Relaxed structures: InBP2

The amount of Zn in InBP2 was varied, by putting it in place of one In atom in cells of 28 and 16 atoms. In each cell the atoms and the lattice relaxed.

Zn substituting for In in InBP2 (R3m), 14.3% Zn, relaxed in PBE (VASP):
{"group": "R3", "cell": {"a": 9.587, "c": 18.912}, "sites": [["B", "3a", 0, 0, 0.2885], ["B", "9b", 0.0474, 0.2357, 0.954], ["B", "9b", 0.144, 0.7135, 0.2899], ["In", "9b", 0.0542, 0.2439, 0.4559], ["In", "9b", 0.141, 0.7175, 0.7901], ["P", "3a", 0, 0, 0.3911], ["P", "3a", 0, 0, 0.9176], ["P", "9b", 0.0476, 0.2382, 0.5902], ["P", "9b", 0.0506, 0.2385, 0.0568], ["P", "9b", 0.142, 0.7137, 0.9243], ["P", "9b", 0.1563, 0.709, 0.3924], ["Zn", "3a", 0, 0, 0.7922]]}

Zn substituting for In in InBP2 (R3m), 25% Zn, relaxed in PBE (VASP):
{"group": "R3m", "cell": {"a": 7.162, "c": 18.913}, "sites": [["B", "3a", 0, 0, 0.0022], ["B", "9b", 0.1673, 0.3346, 0.3363], ["In", "9b", 0.0077, 0.5038, 0.5038], ["P", "3a", 0, 0, 0.1045], ["P", "3a", 0, 0, 0.6346], ["P", "9b", 0.0241, 0.5121, 0.1058], ["P", "9b", 0.1669, 0.3338, 0.9709], ["Zn", "3a", 0, 0, 0.5083]]}
